Relaxed structures: CdZnS2

A uniaxial stress strained CdZnS2 along [0001]. Positive strain is tensile. Indices refer to the conventional cell of the ordered crystal (P3m1). The atoms and the rest of the lattice relaxed, so that the only stress is the imposed one.

CdZnS2 (P3m1), -1.2% uniaxial strain along [0001], relaxed in PBEsol (VASP):
{"group": "P3m1", "cell": {"a": 3.953, "c": 6.453}, "sites": [["Cd", "1a", 0, 0, 0.494], ["S", "1a", 0, 0, 0.1059], ["S", "1b", "1/3", "2/3", 0.6443], ["Zn", "1b", "1/3", "2/3", 0.0019]]}

CdZnS2 (P3m1), -2.4% uniaxial strain along [0001], relaxed in PBEsol (VASP):
{"group": "P3m1", "cell": {"a": 3.969, "c": 6.375}, "sites": [["Cd", "1a", 0, 0, 0.4957], ["S", "1a", 0, 0, 0.1041], ["S", "1b", "1/3", "2/3", 0.6426], ["Zn", "1b", "1/3", "2/3", 0.0035]]}

CdZnS2 (P3m1), -3.6% uniaxial strain along [0001], relaxed in PBEsol (VASP):
{"group": "P3m1", "cell": {"a": 3.985, "c": 6.296}, "sites": [["Cd", "1a", 0, 0, 0.4978], ["S", "1a", 0, 0, 0.1022], ["S", "1b", "1/3", "2/3", 0.6407], ["Zn", "1b", "1/3", "2/3", 0.0053]]}

CdZnS2 (P3m1), -3.6% uniaxial strain along [0001], other dimensions held, relaxed in PBEsol (VASP):
{"group": "P3m1", "cell": {"a": 3.938, "c": 6.296}, "sites": [["Cd", "1a", 0, 0, 0.4956], ["S", "1a", 0, 0, 0.1028], ["S", "1b", "1/3", "2/3", 0.6425], ["Zn", "1b", "1/3", "2/3", 0.0052]]}
